Crystal record: CuNiZn2Al8 (P422)

This crystal was built from NiZnAl4 (I422; itself made from Al2Cu by substitution) by replacing 50% of the Ni by Cu in an ordered pattern.

How was it computed?
We optimised the atoms and lattice with plane-wave PBEsol in VASP, keeping the symmetry. For comparison we relaxed it with the machine-learned potential PET-OMat-S.

Computing times, on virtual CPUs of a shared server
Method | k-points | One run
PBEsol (VASP) | 7×6×6 | 5.3 min on 1 CPU
PET-OMat-S | n/a | under 1 s on 1 CPU
One run is the wall time to compute the 12-atom cell from scratch, at fixed geometry with those k-points, plus any analysis of its bands, orbitals and charges, which differs between methods.

The density of states is a broadened average over interpolated bands, and can be 20% or more from the value at the Fermi level itself. The properties listed below are for a state with no moment on Ni.

What does the calculation predict?
Property | Method and value
Formation energy (eV/atom) | PBEsol gives −0.157, PET-OMat-S gives −0.126
Volume per atom (Å³) | PBEsol gives 14.91, PET-OMat-S gives 15.29
Bulk modulus (GPa) | PET-OMat-S gives 89
Density of states within 0.4 eV of E_F (states/eV per atom) | PBEsol gives 0.30

It has no band gap in PBEsol.

What is known of its stability?
At 0 K, PET-OMat-S finds no imaginary vibration in a supercell of 24 atoms. Its PBEsol energy of mixing from NiZnAl4 and CuZnAl4 in the I422 structure is −7 meV/atom.

Where are the atoms?
data_CuNiZn2Al8
_symmetry_space_group_name_H-M 'P422'
_symmetry_Int_Tables_number 89
_cell_length_a 6.084
_cell_length_b 6.084
_cell_length_c 4.833
_cell_angle_alpha 90
_cell_angle_beta 90
_cell_angle_gamma 90
loop_
_atom_site_label
_atom_site_fract_x
_atom_site_fract_y
_atom_site_fract_z
Al1 0.1608 0.3485 0.2428
Cu1 0 0 0.5
Ni1 0.5 0.5 0
Zn1 0 0 0
Zn2 0.5 0.5 0.5